Relaxed structures: Ag3InSnBi

Shear strain was applied to Ag3InSnBi between [0001] and [1-100]. The strain is the decrease of the right angle between them, in hundredths of a radian. Indices refer to the conventional cell of the ordered crystal (R3). On the cubic axes of the simpler crystal in which Sn and Ag aren't told apart, [0001] is of the type <111> and [1-100] is of the type <211>. Only the atoms relaxed in the strained cells.

Ag3InSnBi (R3), +1.5% shear strain between [0001] and [1-100], relaxed in r2SCAN (VASP) (doubtful: the cells may differ in a second way, such as a distortion that only some of them made, so their differences needn't come from the stated change):
6
Lattice="4.5722 1.7295 2.9365 4.534 -3.3566 0 4.5722 1.7295 -2.9365" pbc="T T T"
Ag 2.471 -1.583 -0.039
In 5.071 -0.008 0.03
Bi 8.528 -0.002 0.004
Sn 9.163 3.283 0.065
Ag 6.807 -2.395 1.425
Ag 11.262 -0.665 1.451

Ag3InSnBi (R3), +3% shear strain between [0001] and [1-100], relaxed in r2SCAN (VASP) (doubtful: the cells may differ in a second way, such as a distortion that only some of them made, so their differences needn't come from the stated change):
6
Lattice="4.5849 1.7637 2.9365 4.5085 -3.3224 0 4.5849 1.7637 -2.9365" pbc="T T T"
Ag 2.466 -1.561 -0.032
In 5.062 0.017 0.026
Bi 8.525 0.058 0.005
Sn 9.191 3.347 0.058
Ag 6.782 -2.333 1.425
Ag 11.264 -0.574 1.455

Ag3InSnBi (R3), +3% shear strain between [0001] and [1-100], relaxed in PBEsol (VASP) (doubtful: the cells may differ in a second way, such as a distortion that only some of them made, so their differences needn't come from the stated change):
6
Lattice="4.5468 1.736 2.8903 4.471 -3.2702 0 4.5468 1.736 -2.8903" pbc="T T T"
Ag 6.663 -2.311 -1.449
Ag 2.393 -1.56 -0.036
In 5.028 0.016 0.02
Bi 8.451 0.08 0.005
Sn 9.116 3.342 0.038
Ag 6.731 -2.334 1.422

Ag3InSnBi (R3), +4.5% shear strain between [0001] and [1-100], relaxed in r2SCAN (VASP) (doubtful):
6
Lattice="4.5976 1.7978 2.9365 4.483 -3.2883 0 4.5976 1.7978 -2.9365" pbc="T T T"
Ag 2.457 -1.54 -0.052
In 5.053 0.044 0.034
Bi 8.52 0.121 0.004
Sn 9.218 3.412 0.075
Ag 6.779 -2.284 1.421
Ag 11.248 -0.475 1.454

Ag3InSnBi (R3), +4.5% shear strain between [0001] and [1-100], relaxed in PBEsol (VASP) (doubtful: the cells may differ in a second way, such as a distortion that only some of them made, so their differences needn't come from the stated change):
6
Lattice="4.5594 1.7696 2.8903 4.4458 -3.2366 0 4.5594 1.7696 -2.8903" pbc="T T T"
Ag 6.638 -2.247 -1.447
Ag 2.383 -1.54 -0.053
In 5.022 0.044 0.025
Bi 8.448 0.143 0.005
Sn 9.142 3.406 0.05
Ag 6.725 -2.285 1.42
